Relaxed structures: Ag

Superlattices of Ag and Pd were built with (110) interfaces. Each has n planes of Ag and then n of Pd, and n was varied. Each stands free: its atoms and lattice relaxed, so the two kinds of layer share one in-plane lattice. The two pure crystals are given unstrained, in the same structure.

AgPd (P4/mmm), 1 + 1 superlattice, relaxed in PBE (VASP):
{"group": "P4/mmm", "cell": {"a": 2.839, "c": 4.08}, "sites": [["Ag", "1d", 0.5, 0.5, 0.5], ["Pd", "1a", 0, 0, 0]]}

AgPd (Pmmn), 2 + 2 superlattice, relaxed in PBE (VASP):
{"group": "Pmmn", "origin": 2, "cell": {"a": 2.847, "b": 4.052, "c": 5.704}, "sites": [["Ag", "2a", 0.25, 0.25, 0.6292], ["Pd", "2a", 0.25, 0.25, 0.1208]]}

AgPd (Pmmm), 3 + 3 superlattice, relaxed in PBE (VASP):
{"group": "Pmmm", "cell": {"a": 2.85, "b": 4.028, "c": 8.599}, "sites": [["Ag", "1c", 0, 0, 0.5], ["Ag", "2t", 0.5, 0.5, 0.3263], ["Pd", "1f", 0.5, 0.5, 0], ["Pd", "2q", 0, 0, 0.1605]]}
